Relaxed structures: AuCu2Zn

Films of AuCu2Zn with (110) faces were cut to different thicknesses. Each has the bulk's composition, and bare surfaces. Indices refer to the conventional cell of the ordered crystal (Pmmm). On the tetragonal axes of the simpler crystal in which Zn and Au aren't told apart, (110) is of the type {101}. The in-plane lattice was held at the bulk's, and all atoms relaxed.

AuCu2Zn (Pmmm), relaxed in PBEsol:
{"group": "Pmmm", "cell": {"a": 2.761, "b": 3.497, "c": 5.517}, "sites": [["Au", "1f", 0.5, 0.5, 0], ["Cu", "2q", 0, 0, 0.2692], ["Zn", "1h", 0.5, 0.5, 0.5]]}

The (110) surface of AuCu2Zn (Pmmm), 4.4 Å film, relaxed in r2SCAN:
8
Lattice="5.5557 0 0 0 4.4753 0 0 0 15.1763" pbc="T T F"
Au 0 0.622 6.396
Zn 2.778 0.584 6.381
Cu 1.495 2.83 6.615
Cu 4.061 2.83 6.615
Cu 1.495 1.144 8.561
Cu 4.061 1.144 8.561
Au 0 3.352 8.78
Zn 2.778 3.39 8.796

The (110) surface of AuCu2Zn (Pmmm), 4.4 Å film, relaxed in PBEsol:
8
Lattice="5.5136 0 0 0 4.4563 0 0 0 15.1763" pbc="T T F"
Au 0 0.606 6.413
Zn 2.757 0.575 6.388
Cu 1.473 2.81 6.614
Cu 4.041 2.81 6.614
Cu 1.473 1.147 8.563
Cu 4.041 1.147 8.563
Au 0 3.351 8.763
Zn 2.757 3.382 8.788

The (110) surface of AuCu2Zn (Pmmm), 8.7 Å film, relaxed in r2SCAN:
16
Lattice="5.5557 0 0 0 4.4753 0 0 0 19.529" pbc="T T F"
Zn 2.778 0.94 6.336
Au 0 0.967 6.362
Cu 1.49 3.191 6.598
Cu 4.065 3.191 6.598
Cu 1.492 1.475 8.524
Cu 4.064 1.475 8.524
Au 0 3.695 8.778
Zn 2.778 3.718 8.787
Zn 2.778 1.413 10.742
Au 0 1.437 10.751
Cu 1.492 3.656 11.005
Cu 4.064 3.656 11.005
Cu 1.49 1.94 12.931
Cu 4.065 1.94 12.931
Au 0 4.165 13.167
Zn 2.778 4.191 13.193

The (110) surface of AuCu2Zn (Pmmm), 8.7 Å film, relaxed in PBEsol:
16
Lattice="5.5136 0 0 0 4.4563 0 0 0 19.529" pbc="T T F"
Au 0 0.933 6.391
Zn 2.757 0.913 6.351
Cu 1.465 3.153 6.605
Cu 4.048 3.153 6.605
Cu 1.475 1.468 8.534
Cu 4.038 1.468 8.534
Au 0 3.68 8.784
Zn 2.757 3.7 8.781
Au 0 1.429 10.745
Zn 2.757 1.41 10.748
Cu 1.475 3.642 10.995
Cu 4.038 3.642 10.995
Cu 1.465 1.957 12.924
Cu 4.048 1.957 12.924
Au 0 4.177 13.138
Zn 2.757 4.197 13.178

The (110) surface of AuCu2Zn (Pmmm), 13.1 Å film, relaxed in r2SCAN:
24
Lattice="5.5557 0 0 0 4.4753 0 0 0 23.8817" pbc="T T F"
Au 0 1.403 6.385
Zn 2.778 1.373 6.358
Cu 1.499 3.617 6.586
Cu 4.057 3.617 6.586
Cu 1.497 1.917 8.549
Cu 4.059 1.917 8.549
Au 0 4.116 8.754
Zn 2.778 4.157 8.757
Zn 2.778 1.737 10.764
Au 0 1.775 10.763
Cu 1.497 3.981 10.957
Cu 4.059 3.981 10.957
Cu 1.497 2.308 12.925
Cu 4.059 2.308 12.925
Au 0 0.039 13.118
Zn 2.778 0.077 13.118
Zn 2.778 2.132 15.124
Au 0 2.173 15.128
Cu 1.497 4.372 15.332
Cu 4.059 4.372 15.332
Cu 1.499 2.672 17.296
Cu 4.057 2.672 17.296
Au 0 0.411 17.497
Zn 2.778 0.441 17.524

The (110) surface of AuCu2Zn (Pmmm), 13.1 Å film, relaxed in PBEsol:
24
Lattice="5.5136 0 0 0 4.4563 0 0 0 23.8817" pbc="T T F"
Au 0 1.385 6.42
Zn 2.757 1.362 6.382
Cu 1.473 3.595 6.606
Cu 4.04 3.595 6.606
Cu 1.479 1.922 8.568
Cu 4.034 1.922 8.568
Au 0 4.113 8.768
Zn 2.757 4.151 8.766
Zn 2.757 1.721 10.774
Au 0 1.755 10.768
Cu 1.477 3.954 10.958
Cu 4.036 3.954 10.958
Cu 1.477 2.308 12.923
Cu 4.036 2.308 12.923
Au 0 0.051 13.114
Zn 2.757 0.085 13.108
Au 0 2.15 15.114
Zn 2.757 2.111 15.116
Cu 1.479 4.341 15.314
Cu 4.034 4.341 15.314
Cu 1.473 2.668 17.276
Cu 4.04 2.668 17.276
Au 0 0.421 17.461
Zn 2.757 0.443 17.5

The (110) surface of AuCu2Zn (Pmmm), 17.4 Å film, relaxed in r2SCAN:
32
Lattice="5.5557 0 0 0 4.4753 0 0 0 28.2343" pbc="T T F"
Zn 2.778 1.736 6.341
Au 0 1.768 6.368
Cu 1.5 3.984 6.572
Cu 4.056 3.984 6.572
Cu 1.497 2.289 8.536
Cu 4.058 2.289 8.536
Au 0 0.016 8.744
Zn 2.778 0.058 8.741
Zn 2.778 2.142 10.754
Au 0 2.178 10.752
Cu 1.499 4.387 10.946
Cu 4.057 4.387 10.946
Cu 1.502 2.731 12.924
Cu 4.054 2.731 12.924
Au 0 0.454 13.104
Zn 2.778 0.504 13.103
Au 0 2.517 15.13
Zn 2.778 2.468 15.131
Cu 1.502 0.24 15.31
Cu 4.054 0.24 15.31
Cu 1.499 3.059 17.288
Cu 4.057 3.059 17.288
Au 0 0.793 17.482
Zn 2.778 0.829 17.48
Zn 2.778 2.913 19.493
Au 0 2.956 19.49
Cu 1.497 0.682 19.698
Cu 4.058 0.682 19.698
Cu 1.5 3.463 21.663
Cu 4.056 3.463 21.663
Au 0 1.203 21.866
Zn 2.778 1.236 21.894

The (110) surface of AuCu2Zn (Pmmm), 17.4 Å film, relaxed in PBEsol:
32
Lattice="5.5136 0 0 0 4.4563 0 0 0 28.2343" pbc="T T F"
Zn 2.757 1.728 6.378
Au 0 1.754 6.417
Cu 1.474 3.964 6.603
Cu 4.039 3.964 6.603
Cu 1.48 2.297 8.568
Cu 4.033 2.297 8.568
Au 0 0.034 8.77
Zn 2.757 0.073 8.76
Zn 2.757 2.123 10.776
Au 0 2.155 10.77
Cu 1.48 4.357 10.959
Cu 4.034 4.357 10.959
Cu 1.483 2.724 12.932
Cu 4.031 2.724 12.932
Au 0 0.46 13.108
Zn 2.757 0.503 13.105
Au 0 2.498 15.126
Zn 2.757 2.455 15.129
Cu 1.483 0.235 15.302
Cu 4.031 0.235 15.302
Cu 1.48 3.058 17.276
Cu 4.034 3.058 17.276
Au 0 0.803 17.464
Zn 2.757 0.835 17.458
Au 0 2.925 19.464
Zn 2.757 2.885 19.474
Cu 1.48 0.662 19.667
Cu 4.033 0.662 19.667
Cu 1.474 3.451 21.631
Cu 4.039 3.451 21.631
Au 0 1.205 21.817
Zn 2.757 1.231 21.857
